Relaxed structures: CdSnBi2

In CdSnBi2, a fraction x of the Bi atoms was replaced by Sb. Every composition used one cell of 8 atoms with 4 of these sites, and the atoms and the lattice relaxed.

CdSnBi2 (I-42d), relaxed in PBEsol (VASP):
{"group": "I-42d", "cell": {"a": 6.716, "c": 13.298}, "sites": [["Bi", "8d", 0.2448, 0.75, 0.125], ["Cd", "4a", 0, 0, 0], ["Sn", "4b", 0, 0, 0.5]]}

Cd2Sn2Bi3Sb (C2), relaxed in PBEsol (VASP):
{"group": "C2", "cell": {"a": 14.714, "b": 6.681, "c": 6.634, "beta": 116.39}, "sites": [["Bi", "2a", 0, 0.6404, 0], ["Bi", "4c", 0.2467, 0.1089, 0.2353], ["Cd", "4c", 0.1192, 0.876, 0.839], ["Sb", "2b", 0, 0.1402, 0.5], ["Sn", "4c", 0.1259, 0.3748, 0.368]]}

CdSnBiSb (I212121), relaxed in PBEsol (VASP):
{"group": "I2_12_12_1", "cell": {"a": 6.52, "b": 6.669, "c": 13.16}, "sites": [["Bi", "4a", 0.2311, 0.5, 0.75], ["Cd", "4c", 0, 0.25, 0.6124], ["Sb", "4b", 0.25, 0.0071, 0], ["Sn", "4c", 0, 0.25, 0.1273]]}

Cd2Sn2BiSb3 (C2), relaxed in PBEsol (VASP):
{"group": "C2", "cell": {"a": 14.567, "b": 6.521, "c": 6.598, "beta": 116.74}, "sites": [["Bi", "2b", 0, 0.8953, 0.5], ["Cd", "4c", 0.1313, 0.1286, 0.3625], ["Sb", "2a", 0, 0.3725, 0], ["Sb", "4c", 0.248, 0.3649, 0.7494], ["Sn", "4c", 0.1238, 0.6226, 0.8706]]}

CdSnSb2 (I-42d), relaxed in r2SCAN (VASP):
{"group": "I-42d", "cell": {"a": 6.567, "c": 12.981}, "sites": [["Cd", "4a", 0, 0, 0], ["Sb", "8d", 0.2485, 0.75, 0.125], ["Sn", "4b", 0, 0, 0.5]]}
